Cd2Si (Fm-3m)

Cd2Si was modelled from Mg2Si (Fm-3m) by replacing Mg by Cd.

How was it computed?
The geometry is from r2SCAN (our DFT code, 500 eV cutoff) under symmetry constraints. Single-point runs followed with RPA@r2SCAN (VASP). Values from the hybrid HSE06 (our DFT code) and PBEsol (our DFT code) follow a separate relaxation.

Computing times, on virtual CPUs of a shared AMD EPYC server
Method | k-points | One run
r2SCAN (our DFT code) | 11×11×11 | 18 s on 1 CPU
r2SCAN (GPAW) | 11×11×11 | not given
PBEsol (our DFT code) | 11×11×11 | 12 s on 1 CPU
r2SCAN+D3(BJ) (GPAW) | 11×11×11 | not given
HISS (our DFT code) | 10×10×10 | 70 s on 6 CPUs
HSE06 (our DFT code) | 10×10×10 | 68 s on 6 CPUs
RPA@r2SCAN (VASP) | n/a | not given
One run is the wall time to compute the 3-atom cell from scratch, at fixed geometry with those k-points, plus any analysis of its bands, orbitals and charges, which differs between methods. The RPA's time for a cell covers about twenty starts of its program, on the primitive cell and several k-meshes, which count as one run.

The RPA's numerical error is about 5 meV per atom in a crystal with a clear gap and 15 in one without, or at times three times that, so it doesn't resolve smaller differences. HSE06 tends to make a metal's bands too wide and its moments too large, so a GGA is often nearer to measurement. The density of states is a broadened average over interpolated bands, and can be 20% or more from the value at the Fermi level itself.

Where are the atoms?
The crystal is cubic (Fm-3m). Its primitive cell in fractional coordinates:
a, b, c = 4.541, 4.541, 4.541 Å; α, β, γ = 60°, 60°, 60°
Cd 0.25 0.25 0.25
Cd 0.75 0.75 0.75
Si 0 0 0

What does the calculation predict?
Property | Method and value
Formation energy (eV/atom) | r2SCAN gives 0.207, HSE06 gives 0.212, PBEsol gives 0.200, RPA@r2SCAN gives 0.243
Volume per atom (Å³) | r2SCAN gives 22.07, HSE06 gives 22.28, PBEsol gives 21.46
Bulk modulus (GPa) | HSE06 gives 59, PBEsol gives 63
Density of states at E_F (states/eV per atom) | r2SCAN gives 0.19, HSE06 gives 0.16, PBEsol gives 0.23
Shear modulus (GPa) | HSE06 gives 24, PBEsol gives 17
Debye temperature from elasticity (K) | HSE06 gives 232, PBEsol gives 198

It has no band gap in r2SCAN, and the states at the Fermi level are mainly Si p and Cd s. It has none in HISS or HSE06 either. VdW-DF2 in the program VASP disagrees on the volume per atom, giving 25.98 Å³.

What is known of its stability?
At 0 K, r2SCAN finds no imaginary vibration at the zone centre. In r2SCAN it is unstable against its elements.